Relaxed structures: YPtSb

In YPtSb, every Sb atom was replaced by P or As. Each began in the structure of YPtSb, and the atoms and the lattice relaxed within its symmetry.

YPtSb (F-43m), relaxed in r2SCAN (VASP):
{"group": "F-43m", "cell": {"a": 6.585}, "sites": [["Pt", "4c", 0.25, 0.25, 0.25], ["Sb", "4a", 0, 0, 0], ["Y", "4b", 0, 0, 0.5]]}

YPtP (F-43m), relaxed in PBEsol (VASP):
{"group": "F-43m", "cell": {"a": 6.224}, "sites": [["P", "4a", 0, 0, 0], ["Pt", "4c", 0.25, 0.25, 0.25], ["Y", "4b", 0, 0, 0.5]]}

YPtAs (F-43m), relaxed in PBEsol (VASP):
{"group": "F-43m", "cell": {"a": 6.336}, "sites": [["As", "4a", 0, 0, 0], ["Pt", "4c", 0.25, 0.25, 0.25], ["Y", "4b", 0, 0, 0.5]]}

YPtAs (F-43m), held on the lattice of YPtSb, relaxed in r2SCAN (VASP):
{"group": "F-43m", "cell": {"a": 6.585}, "sites": [["As", "4a", 0, 0, 0], ["Pt", "4c", 0.25, 0.25, 0.25], ["Y", "4b", 0, 0, 0.5]]}

YPtAs (F-43m), held on the lattice of YPtSb, relaxed in PBEsol (VASP):
{"group": "F-43m", "cell": {"a": 6.529}, "sites": [["As", "4a", 0, 0, 0], ["Pt", "4c", 0.25, 0.25, 0.25], ["Y", "4b", 0, 0, 0.5]]}
